Tetragonal Hf3NbN4 from first principles

Hf3NbN4 was modelled from Ti3NbN4 (P4/mmm; itself made from TiN by substitution) by replacing Ti by Hf.

The geometry is from PBE (Quantum ESPRESSO, 45 Ry cutoff) under symmetry constraints. Values from the machine-learned potential MACE-MPA-0 follow a separate relaxation.

Computing times, on virtual CPUs of a shared server
Method | k-points | One run
PBE (Quantum ESPRESSO) | 13×13×5 | 88 s on 6 CPUs
r2SCAN+rVV10 (VASP) | 13×13×5 | not given
MACE-MPA-0 | n/a | under 1 s on 1 CPU
One run is the wall time to compute the 8-atom cell from scratch, at fixed geometry with those k-points, plus any analysis of its bands, orbitals and charges, which differs between methods.

A machine-learned potential finds that this structure, once disturbed, distorts and gains at least 7 meV per atom. The density of states is a broadened average over interpolated bands, and can be 20% or more from the value at the Fermi level itself.

The crystal is tetragonal (P4/mmm). Its primitive cell in fractional coordinates:
a, b, c = 3.19, 3.19, 9.05 Å; α, β, γ = 90°, 90°, 90°
N 0 0 0
N 0.5 0.5 0.248
N 0 0 0.5
N 0.5 0.5 0.752
Hf 0 0 0.7412
Hf 0.5 0.5 0
Hf 0 0 0.2588
Nb 0.5 0.5 0.5

Property | PBE | MACE-MPA-0
Formation energy (eV/atom) | −1.551 | −1.619
Volume per atom (Å³) | 11.51 | 11.53
Bulk modulus (GPa) | n/a | 286
Density of states at E_F (states/eV per atom) | 0.34 | n/a

It has no band gap in PBE, and the states at the Fermi level are mainly Hf d and Nb d.

At 0 K, MACE-MPA-0 finds it unstable, with imaginary vibration in a supercell of 32 atoms (down to 73i cm⁻¹).